Relaxed structures: WGeSi

One point defect at a time was put into WGeSi: Ge vacancy; H interstitial; O interstitial. The perfect cell has 24 atoms. Its lattice was held, and the atoms relaxed.

A neutral Ge vacancy in WGeSi (P4/nmm), 24-atom cell, relaxed in PBEsol (VASP):
{"group": "I4mm", "cell": {"a": 6.504, "c": 16.057}, "sites": [["Ge", "2a", 0, 0, 0.7087], ["Ge", "4b", 0, 0.5, 0.2047], ["Ge", "8c", 0.2365, 0.2365, 0.2913], ["Si", "2a", 0, 0, 0.0512], ["Si", "2a", 0, 0, 0.5411], ["Si", "4b", 0, 0.5, 0.0405], ["Si", "8c", 0.2459, 0.2459, 0.9594], ["W", "2a", 0, 0, 0.3829], ["W", "2a", 0, 0, 0.8786], ["W", "4b", 0, 0.5, 0.3797], ["W", "8c", 0.2457, 0.2457, 0.6202]]}

A neutral H interstitial in WGeSi (P4/nmm), 24-atom cell, relaxed in PBEsol (VASP):
{"group": "Imm2", "cell": {"a": 6.504, "b": 6.504, "c": 16.057}, "sites": [["Ge", "4c", 0.2487, 0.5, 0.799], ["Ge", "4c", 0.2499, 0, 0.7993], ["Ge", "4d", 0, 0.2489, 0.7082], ["Ge", "4d", 0, 0.2508, 0.2083], ["H", "2a", 0, 0, 0.4371], ["Si", "4c", 0.229, 0.5, 0.9663], ["Si", "4c", 0.2498, 0.5, 0.464], ["Si", "4d", 0, 0.2436, 0.0457], ["Si", "4d", 0, 0.2531, 0.5449], ["W", "4c", 0.2493, 0.5, 0.625], ["W", "4c", 0.25, 0.5, 0.1241], ["W", "4d", 0, 0.2493, 0.8837], ["W", "4d", 0, 0.2527, 0.383]]}

A neutral O interstitial in WGeSi (P4/nmm), 24-atom cell, relaxed in PBEsol (VASP):
{"group": "I-4m2", "cell": {"a": 6.504, "c": 16.057}, "sites": [["Ge", "8i", 0, 0.218, 0.2006], ["Ge", "8i", 0, 0.2532, 0.7028], ["O", "2c", 0, 0.5, 0.25], ["Si", "8i", 0, 0.2448, 0.5387], ["Si", "8i", 0, 0.2568, 0.0405], ["W", "8i", 0, 0.2401, 0.3818], ["W", "8i", 0, 0.254, 0.8819]]}
